Orthorhombic Sc4SiPS2 from first principles

Sc4SiPS2 was derived from Sc4SiPS2 (I-4m2) by rearranging the P and S atoms into a pattern of space group Cmme.

Method
We optimised the atoms and lattice with plane-wave PBEsol in VASP, keeping the symmetry. For comparison we relaxed it with the machine-learned potential PET-OMat-S.

Computing times, on virtual CPUs of a shared Intel Xeon server
Method | k-points | One run
PBEsol (VASP) | 6×6×5 | not given
r2SCAN (Quantum ESPRESSO) | 6×6×5 | 3.5 min on 12 CPUs
PET-OMat-S | n/a | under 1 s on 1 CPU
One run is the wall time to compute the 16-atom cell from scratch, at fixed geometry with those k-points, plus any analysis of its bands, orbitals and charges, which differs between methods.

The formation energy's elemental references include orthorhombic P and the S8 molecule. The density of states is a broadened average over interpolated bands, and can be 20% or more from the value at the Fermi level itself.

Properties
Method | Formation energy (eV/atom) | Volume per atom (Å³) | Bulk modulus (GPa) | Density of states within 0.4 eV of E_F (states/eV per atom)
PBEsol | −1.602 | 18.05 | n/a | 0.26
PET-OMat-S | −1.529 | 18.75 | 93 | n/a

It has no band gap in PBEsol, and the states at the Fermi level are mainly Sc d. PBEsol in the program GPAW has no result, as it didn't converge within the allowed steps.

Stability
At 0 K, PET-OMat-S finds no imaginary vibration in a supercell of 64 atoms. In PBEsol another ordering, of space group F222, lies 3 meV/atom lower.

Structure
The crystal is orthorhombic (Cmme). Its primitive cell in fractional coordinates:
a, b, c = 6.426, 6.426, 7.417 Å; α, β, γ = 90°, 90°, 109.49°
Si 0 0 0.001
Si 0.5 0.5 0.499
P 0.5 0 0.75
P 0 0.5 0.75
S 0 0.5 0.25
S 0.5 0.5 0.0023
S 0 0 0.4977
S 0.5 0 0.25
Sc 0.7493 0.2507 0.9954
Sc 0.2493 0.7507 0.5046
Sc 0.2507 0.7493 0.9954
Sc 0.7507 0.2493 0.5046
Sc 0.75 0.75 0.75
Sc 0.25 0.25 0.25
Sc 0.25 0.25 0.75
Sc 0.75 0.75 0.25